Relaxed structures: Cs2KGaF6

In Cs2KGaF6, every Ga atom was replaced by Al, V, Cr or Co. Each began in the structure of Cs2KGaF6, and the atoms and the lattice relaxed within its symmetry.

Cs2KAlF6 (Fm-3m), relaxed in r2SCAN (VASP):
{"group": "Fm-3m", "cell": {"a": 8.861}, "sites": [["Al", "4b", 0, 0, 0.5], ["Cs", "8c", 0.25, 0.25, 0.25], ["F", "24e", 0, 0, 0.294], ["K", "4a", 0, 0, 0]]}

Cs2KAlF6 (Fm-3m), relaxed in PBEsol (VASP):
{"group": "Fm-3m", "cell": {"a": 8.835}, "sites": [["Al", "4b", 0, 0, 0.5], ["Cs", "8c", 0.25, 0.25, 0.25], ["F", "24e", 0, 0, 0.2925], ["K", "4a", 0, 0, 0]]}

Cs2KVF6 (Fm-3m), spin-polarized, relaxed in r2SCAN (VASP):
{"group": "Fm-3m", "cell": {"a": 9.036}, "sites": [["Cs", "8c", 0.25, 0.25, 0.25], ["F", "24e", 0, 0, 0.284], ["K", "4a", 0, 0, 0], ["V", "4b", 0, 0, 0.5]]}

Cs2KVF6 (Fm-3m), spin-polarized, relaxed in PBEsol (VASP):
{"group": "Fm-3m", "cell": {"a": 8.989}, "sites": [["Cs", "8c", 0.25, 0.25, 0.25], ["F", "24e", 0, 0, 0.2837], ["K", "4a", 0, 0, 0], ["V", "4b", 0, 0, 0.5]]}

Cs2KCrF6 (Fm-3m), spin-polarized, relaxed in r2SCAN (VASP):
{"group": "Fm-3m", "cell": {"a": 8.989}, "sites": [["Cr", "4b", 0, 0, 0.5], ["Cs", "8c", 0.25, 0.25, 0.25], ["F", "24e", 0, 0, 0.2858], ["K", "4a", 0, 0, 0]]}

Cs2KCoF6 (Fm-3m), spin-polarized, relaxed in r2SCAN (VASP):
{"group": "Fm-3m", "cell": {"a": 8.985}, "sites": [["Co", "4b", 0, 0, 0.5], ["Cs", "8c", 0.25, 0.25, 0.25], ["F", "24e", 0, 0, 0.2858], ["K", "4a", 0, 0, 0]]}

Cs2KCoF6 (Fm-3m), spin-polarized, relaxed in PBEsol (VASP):
{"group": "Fm-3m", "cell": {"a": 8.955}, "sites": [["Co", "4b", 0, 0, 0.5], ["Cs", "8c", 0.25, 0.25, 0.25], ["F", "24e", 0, 0, 0.2847], ["K", "4a", 0, 0, 0]]}
